Monoclinic Fe3Li3Se4 from first principles

This crystal was derived from Fe3Cu3Se4 (Cm; itself made from Cu3Se2 by substitution) by replacing Cu by Li.

We optimised the atoms and lattice with plane-wave PBEsol in GPAW, keeping the symmetry. We then ran PBE (VASP) on the result. For comparison we relaxed it with the machine-learned potential PET-OMat-S.

Computing times, on virtual CPUs of a shared server
Method | k-points | One run
PBEsol (GPAW) | 5×5×8 | 3 min on 8 CPUs
PBE (VASP) | 5×5×8 | not given
PET-OMat-S | n/a | under 1 s on 1 CPU
One run is the wall time to compute the 10-atom cell from scratch, at fixed geometry with those k-points, plus any analysis of its bands, orbitals and charges, which differs between methods.

The density of states is a broadened average over interpolated bands, and can be 20% or more from the value at the Fermi level itself. Bulk Fe3Li3Se4 was computed with parallel spins. At its relaxed geometry under PBEsol, one antiparallel start ends about 120 meV per magnetic atom lower, so the moment, gap and stability given are not the ground state's.

The crystal is monoclinic (Cm). Its primitive cell in POSCAR format:
Fe3Li3Se4
1.0
5.0012 -4.7083 -0.0824
5.0012 4.7083 -0.0824
-0.058 0 3.9739
Fe Li Se
3 3 4
Direct
0.869 0.1289 0.7258
0.6396 0.6396 0.2581
0.1289 0.869 0.7258
0.0032 0.4983 0.0113
0.4983 0.0032 0.0113
0.3605 0.3605 0.2875
0.7213 0.2869 0.2296
0.7834 0.7834 0.7608
0.209 0.209 0.7601
0.2869 0.7213 0.2296

Method | Formation energy (eV/atom) | Spin moment per atom (μB) | Volume per atom (Å³) | Density of states at E_F (states/eV per atom)
PBEsol | −0.417 | 1.07 | 18.71 | 0.92
PET-OMat-S | −0.486 | n/a | 19.75 | n/a
PBE | n/a | 1.07 | n/a | 0.80

It has no band gap in PBEsol, and the states at the Fermi level are mainly Fe d. Local-orbital PBE in the program CP2K has no result, as it didn't converge within the allowed steps.

At 0 K, PET-OMat-S finds almost no stiffness against one strain.